Computed properties of La4Se3SF4 (Fmm2)

La4Se3SF4 was modelled from LaSF (P-6m2) by replacing 75% of the S by Se in an ordered pattern.

r2SCAN: meta-GGA DFT (our DFT code), gave the structure
HSE06: hybrid DFT (our DFT code), at the r2SCAN geometry
PBEsol: plane-wave DFT (our DFT code), relaxed for itself

Computing times, on virtual CPUs of a shared AMD EPYC server
Method | k-points | One run
r2SCAN (our DFT code) | 5×5×5 | 1.8 min on 1 CPU
PBEsol (our DFT code) | 5×5×5 | 57 s on 1 CPU
r2SCAN+D3(BJ) (our DFT code) | 5×5×5 | 63 s on 1 CPU
HSE06 (our DFT code) | 3×3×3 | 51 s on 2 CPUs
DD-r2SCANH+SOC (our DFT code) | 3×3×3 | 6.9 min on 6 CPUs
One run is the wall time to compute the 12-atom cell from scratch, at fixed geometry with those k-points, plus any analysis of its bands, orbitals and charges, which differs between methods. One run of DD-r2SCANH+SOC (our DFT code) leaves out the run for its permittivity.

The formation energy's elemental references include the S8 molecule.

data_La4Se3SF4
_symmetry_space_group_name_H-M 'Fmm2'
_symmetry_Int_Tables_number 42
_cell_length_a 8.329
_cell_length_b 8.372
_cell_length_c 14.487
_cell_angle_alpha 90
_cell_angle_beta 90
_cell_angle_gamma 90
loop_
_atom_site_label
_atom_site_fract_x
_atom_site_fract_y
_atom_site_fract_z
F1 0.25 0.25 0.3338
F2 0.2486 0 0.0829
Se1 0 0 0.4165
Se2 0 0.2497 0.1668
S1 0 0 0.916
La1 0.2535 0 0.251
La2 0.25 0.25 0.4993

Property | Method and value
Band gap (eV) | r2SCAN gives 1.80, HSE06 gives 2.26, PBEsol gives 1.24
Formation energy (eV/atom) | r2SCAN gives −3.345, PBEsol gives −3.019
Volume per atom (Å³) | r2SCAN gives 21.05, PBEsol gives 20.31
Mean static permittivity | r2SCAN gives 17.9

In r2SCAN the gap is direct in this ordered cell; the valence edge is mainly Se p; the conduction edge is mainly La d. VdW-DF2 in the program VASP disagrees on the volume per atom, giving 22.60 Å³.

A sample of this composition has been made, with a cell that fits P4/nmm (Buyer, 2024).

At 0 K, r2SCAN finds no imaginary vibration at the zone centre. Its r2SCAN energy of mixing from LaSF and LaSeF in the P-6m2 structure is +5 meV/atom.